Orthorhombic RuNb2Cr2N5 from first principles

RuNb2Cr2N5 was modelled from TaNb2Cr2N5 (Imm2; itself made from NbN by substitution) by replacing Ta by Ru.

The geometry is from PBEsol (our DFT code, 420 eV cutoff) under symmetry constraints. Single-point runs followed with the hybrid HSE06 (our DFT code) and TASK (VASP). Values from the machine-learned potential MACE-MPA-0 follow a separate relaxation.

Computing times, on virtual CPUs of a shared Intel Xeon server
Method | k-points | One run
PBEsol (our DFT code) | 10×10×10 | 2.4 min on 2 CPUs
r2SCAN (VASP) | 10×10×10 | not given
TASK (VASP) | 10×10×10 | not given
HSE12 (our DFT code) | 6×6×6 | 2.4 min on 6 CPUs
HSE06 (our DFT code) | 10×10×10 | 3.2 min on 16 CPUs
MACE-MPA-0 | n/a | under 1 s on 1 CPU
PBEsol+DMFT (w2dynamics) | 12×12×12 | not given
One run is the wall time to compute the 10-atom cell from scratch, at fixed geometry with those k-points, plus any analysis of its bands, orbitals and charges, which differs between methods. DMFT's k-points and times are for primitive cells, which can have fewer atoms, and one run covers its bands and all the iterations of its loop.

HSE06 tends to make a metal's bands too wide and its moments too large, so a GGA is often nearer to measurement. TASK is a meta-GGA for band gaps, whose exchange depends strongly on the kinetic energy density, with LDA correlation. The density of states is a broadened average over interpolated bands, and can be 20% or more from the value at the Fermi level itself. Bulk RuNb2Cr2N5 was computed with parallel spins. At its relaxed geometry under PBEsol, the lower of two antiparallel starts ends about 90 meV per magnetic atom higher, and no other order was tried.

The crystal is orthorhombic (Imm2). Its primitive cell in extended XYZ format, in Å:
10
Lattice="-3.0439 0 0 0 4.183 0 1.522 -2.0915 -7.4732" pbc="T T T"
N 0 0 -0.147
N -1.522 2.092 -1.415
N 0 0 -2.981
N -1.522 2.091 -4.615
N 0 0 -5.734
Cr -1.522 0 -4.432
Cr -1.522 0 -1.62
Nb 0 2.091 -2.99
Nb -1.522 0 -7.326
Ru 0 2.092 -6.107

Method | Formation energy (eV/atom) | Spin moment per atom (μB) | Volume per atom (Å³) | Density of states at E_F (states/eV per atom)
PBEsol | −0.596 | 0.46 | 9.52 | 0.34
HSE06 | n/a | 0.45 | n/a | 0.19
MACE-MPA-0 | −0.440 | n/a | 9.90 | n/a
TASK | n/a | 0.54 | n/a | 0.31

It has no band gap in PBEsol, and the states at the Fermi level are mainly Cr d and Nb d. It has none in HSE06 either. Dynamical mean-field theory (PBEsol+DMFT in w2dynamics; U = 5.7 eV and J = 0.7 eV on Cr d; U = 3.1 eV and J = 0.48 eV on Nb d; U = 4.8 eV and J = 0.62 eV on Ru d; a static U of 6 eV on N p) describes the paramagnet at 600 K. Such results depend on U and J, and some true Mott insulators stay metals. The paramagnet is a bad metal, in which d electrons of Cr scatter too strongly to form quasiparticles, so it has no mass enhancement. It has unscreened d moments of up to 2.2 μB.

At 0 K, MACE-MPA-0 finds it unstable, with imaginary vibration at the zone centre (down to 70i cm⁻¹).